Relaxed structures: Nb4Pt

Films of Nb4Pt were cut with (001), (100) or (110) faces. Each has the bulk's composition, and bare surfaces. Indices refer to the conventional cell of the ordered crystal (C2/m). On the cubic axes of the simpler crystal in which Nb and Pt aren't told apart, (001) is of the type {433}, (100) is of the type {211} and (110) is of the type {321}. The in-plane lattice was held at the bulk's, and all atoms relaxed.

The (001) surface of Nb4Pt (C2/m), 8.2 Å film, relaxed in r2SCAN (VASP):
15
Lattice="4.6517 0 0 -2.3259 6.709 0 0 0 20.8142" pbc="T T F"
Nb 2.326 1.386 6.775
Nb 2.326 4.201 7.201
Pt 0 0.272 7.629
Nb 0 2.981 8.173
Nb 0 5.738 8.622
Nb 2.326 1.801 9.302
Nb 2.326 4.586 9.847
Pt 0 0.661 10.407
Nb 0 3.444 10.967
Nb 0 6.23 11.512
Nb 2.326 2.293 12.192
Nb 2.326 5.049 12.641
Pt 0 1.05 13.186
Nb 0 3.829 13.613
Nb 0 6.645 14.039

The (001) surface of Nb4Pt (C2/m), 8.2 Å film, relaxed in PBEsol (VASP):
15
Lattice="4.5995 0 0 -2.2997 6.6696 0 0 0 20.8142" pbc="T T F"
Nb 2.3 1.381 6.802
Nb 2.3 4.188 7.237
Pt 0 0.288 7.65
Nb 0 2.979 8.197
Nb 0 5.716 8.656
Nb 2.3 1.8 9.315
Nb 2.3 4.558 9.861
Pt 0 0.657 10.407
Nb 0 3.425 10.954
Nb 0 6.183 11.499
Nb 2.3 2.267 12.159
Nb 2.3 5.004 12.618
Pt 0 1.026 13.165
Nb 0 3.795 13.577
Nb 0 6.602 14.012

The (110) surface of Nb4Pt (C2/m), 13.0 Å film, relaxed in r2SCAN (VASP):
15
Lattice="2.7756 0.0001 0 -0.8017 7.0553 0 0 0 25.1841" pbc="T T F"
Nb 1.168 0.436 6.688
Nb 0.098 3.054 7.344
Pt 1.942 5.519 8.241
Nb 1.941 1.068 9.075
Nb 0.941 3.553 9.963
Nb 0.218 6.01 10.824
Nb 0.033 1.449 11.705
Pt 1.974 4.018 12.592
Nb 1.139 6.588 13.479
Nb 0.954 2.027 14.36
Nb 0.232 4.484 15.221
Nb -0.769 6.969 16.11
Pt 2.005 2.518 16.943
Nb 1.074 4.983 17.84
Nb 0.806 0.546 18.496

The (110) surface of Nb4Pt (C2/m), 13.0 Å film, relaxed in PBEsol (VASP):
15
Lattice="2.7539 0 0 -0.7956 7.0099 0 0 0 25.1841" pbc="T T F"
Nb 1.157 0.424 6.741
Nb 0.096 3.019 7.394
Pt 1.911 5.472 8.275
Nb 1.932 1.051 9.114
Nb 0.93 3.522 9.987
Nb 0.219 5.968 10.838
Nb 0.032 1.441 11.714
Pt 1.958 3.993 12.592
Nb 1.131 6.544 13.47
Nb 0.944 2.017 14.346
Nb 0.233 4.463 15.197
Nb -0.769 6.934 16.071
Pt 2.006 2.513 16.909
Nb 1.067 4.966 17.79
Nb 0.801 0.551 18.443
